Computed properties of ZnIr2Sn2 (P-3m1)

ZnIr2Sn2 was derived from MgIr2Sn2 (P-3m1) by replacing Mg by Zn.

Structure relaxed by r2SCAN in our DFT code. Relaxed separately: the hybrid HSE06 (our DFT code).

Computing times, on virtual CPUs of a shared AMD EPYC server
Method | k-points | One run
r2SCAN (our DFT code) | 10×10×7 | 38 s on 1 CPU
r2SCAN+SOC (our DFT code) | 10×10×7 | 82 s on 1 CPU
HSE06 (our DFT code) | 8×8×6 | 45 s on 4 CPUs
One run is the wall time to compute the 5-atom cell from scratch, at fixed geometry with those k-points, plus any analysis of its bands, orbitals and charges, which differs between methods.

The plasma energy is the unscreened one, from the bands' slopes on the Fermi surface, which was sampled on a fine grid of its own, and not on the k-mesh. It is not the plasmon's energy, which is shifted by transitions between bands. Among metals that have been measured, Drude fits to optical data mostly come within 10% of such values for simple and noble metals. They are up to about 40% lower for transition metals and their compounds, and lower still for strongly correlated ones. The mean over directions is a root mean square. Spin-orbit coupling can matter with Ir: in tests on metals with 5d elements, it lowered the plasma energy by 5% typically and 17% at most. The resistivity is only the part that phonons cause in a perfect, ordered crystal, by the Boltzmann equation with harmonic phonons and no thermal expansion. In tests, half of 74 compounds measured 1.1 to 2 times r2SCAN's value, or 1.2 to 2.1 times PBEsol's, in part from their defects. A quarter measured more, carbides often several times as much, and a few about a third less than was computed. Spin-orbit coupling is left out, and can matter with Ir: in tests with Ta, W, Re, Ir and Pt, leaving it out put the resistivity 4 to 36% low. The mean over directions is the inverse of the mean conductivity, and is near a polycrystal's value. HSE06 tends to make a metal's bands too wide and its moments too large, so a GGA is often nearer to measurement.

data_ZnIr2Sn2
_symmetry_space_group_name_H-M 'P-3m1'
_symmetry_Int_Tables_number 164
_cell_length_a 4.36
_cell_length_b 4.36
_cell_length_c 5.492
_cell_angle_alpha 90
_cell_angle_beta 90
_cell_angle_gamma 120
loop_
_atom_site_label
_atom_site_fract_x
_atom_site_fract_y
_atom_site_fract_z
Zn1 0 0 0
Sn1 0.6667 0.3333 0.3382
Ir1 0.3333 0.6667 0.167

Property | Method and value
Formation energy (eV/atom) | r2SCAN gives −0.229, HSE06 gives −0.316
Volume per atom (Å³) | r2SCAN gives 18.08, HSE06 gives 18.00
Resistivity from phonons at 300 K (mean over directions), in μΩ cm | r2SCAN gives 16.1
Drude plasma energy (mean over directions), in eV | r2SCAN gives 5.47

It has no band gap in r2SCAN. It has none in HSE06 either. Local-orbital vdW-DF2 in the program SIESTA disagrees on the volume per atom, giving 20.85 Å³.

At 0 K, r2SCAN finds no imaginary vibration in a supercell of 160 atoms.